Relaxed structures: TaNbO5

In TaNbO5, every O atom was replaced by S or Se. Each began in the structure of TaNbO5, and the atoms and the lattice relaxed within its symmetry.

TaNbO5 (P1), relaxed in r2SCAN+D3(BJ)-ATM:
21
Lattice="-0.0056 7.0032 0.0062 3.7767 -0.0084 -6.0549 -6.3142 -3.4966 -0.0014" pbc="T T T"
Nb 0.579 -0.004 -5.945
Ta 3.515 1.633 -5.92
Nb 3.484 5.347 -5.947
O 1.592 2.069 -5.836
O 1.582 4.915 -5.841
O -2.68 0.002 -5.25
O 2.53 -0.009 -5.296
O -0.045 3.506 -4.271
O 0.043 -0.002 -3.981
O -2.131 -1.873 -3.948
O -2.128 1.873 -3.933
Ta -1.731 0.004 -3.472
Nb -1.209 3.483 -2.841
O -2.98 3.51 -1.954
O -2.428 -0.001 -1.72
O -0.449 2.137 -1.735
O -0.459 4.872 -1.741
O -5.568 3.506 -0.462
O -4.477 -1.411 -0.192
O -4.464 1.428 -0.2
Ta -3.564 3.485 -0.18

TaNbS5 (P1), relaxed in PBEsol:
21
Lattice="0.0065 8.428 0.003 4.4477 0.0008 -7.2709 -7.6255 -4.22 -0.114" pbc="T T T"
Nb 0.751 0.007 -7.181
Nb 4.13 6.523 -7.07
Ta 4.153 1.904 -7.047
S 1.721 2.31 -7.018
S 1.71 6.113 -7.018
S -3.495 -0.003 -6.414
S 2.971 0.003 -6.075
S 0.097 4.204 -5.189
S -2.66 -2.321 -4.831
S -2.656 2.319 -4.841
S 0.042 -0.002 -4.724
Ta -2.193 0.003 -4.37
Nb -1.408 4.197 -3.441
S -3.608 4.207 -2.435
S -2.903 -0.002 -2.213
S -0.541 2.595 -2.069
S -0.557 5.824 -2.076
S -6.809 4.212 -0.97
S -5.413 -1.828 -0.381
S -5.403 1.823 -0.383
Ta -4.456 4.213 -0.316

TaNbS5 (P1), relaxed in r2SCAN+D3(BJ)-ATM:
21
Lattice="0.0054 8.5058 0.0017 4.4558 0.0013 -7.2841 -7.6633 -4.2579 -0.1285" pbc="T T T"
Nb 0.744 0.011 -7.202
Ta 4.164 1.935 -7.056
Nb 4.14 6.575 -7.075
S 1.728 2.327 -7.028
S 1.715 6.177 -7.025
S -3.544 -0.004 -6.441
S 2.979 0.008 -6.114
S 0.085 4.243 -5.187
S -2.712 2.326 -4.851
S -2.712 -2.33 -4.848
S 0.008 -0.002 -4.74
Ta -2.232 0.002 -4.4
Nb -1.4 4.238 -3.418
S -3.634 4.25 -2.434
S -2.949 -0.005 -2.245
S -0.512 2.602 -2.105
S -0.522 5.892 -2.114
S -6.844 4.253 -0.953
S -5.436 -1.84 -0.412
S -5.423 1.835 -0.417
Ta -4.48 4.253 -0.315

TaNbSe5 (P1), relaxed in PBEsol:
21
Lattice="0.0052 8.8782 0.0055 4.6691 -0.0021 -7.5868 -8.0178 -4.4439 -0.1287" pbc="T T T"
Nb 0.763 0.003 -7.466
Ta 4.354 2.003 -7.339
Se 1.779 2.427 -7.319
Se 1.77 6.442 -7.327
Nb 4.333 6.866 -7.35
Se -3.757 -0.008 -6.674
Se 3.117 0 -6.291
Se 0.141 4.437 -5.424
Se -2.735 2.453 -5.058
Se -2.752 -2.458 -5.046
Se 0.069 -0.007 -4.892
Ta -2.307 -0.001 -4.574
Nb -1.487 4.43 -3.604
Se -3.825 4.427 -2.593
Se -2.991 0.003 -2.309
Se -0.588 2.733 -2.154
Se -0.598 6.135 -2.158
Se -7.181 4.436 -1.047
Se -5.704 -1.9 -0.449
Se -5.692 1.897 -0.448
Ta -4.707 4.44 -0.354

TaNbSe5 (P1), relaxed in r2SCAN+D3(BJ)-ATM:
21
Lattice="0.0048 8.9596 0.004 4.6756 -0.001 -7.6162 -8.054 -4.4842 -0.1439" pbc="T T T"
Nb 0.763 0.008 -7.511
Ta 4.367 2.036 -7.365
Nb 4.344 6.921 -7.376
Se 1.791 2.442 -7.347
Se 1.779 6.511 -7.347
Se -3.804 -0.008 -6.714
Se 3.127 0.005 -6.348
Se 0.119 4.471 -5.43
Se -2.82 -2.465 -5.073
Se -2.813 2.458 -5.076
Se 0.031 -0.004 -4.931
Ta -2.348 -0.001 -4.616
Nb -1.48 4.469 -3.578
Se -3.841 4.475 -2.581
Se -3.052 -0.004 -2.355
Se -0.549 2.738 -2.198
Se -0.552 6.209 -2.209
Se -7.208 4.48 -1.03
Se -5.721 -1.915 -0.482
Se -5.708 1.911 -0.484
Ta -4.726 4.481 -0.341
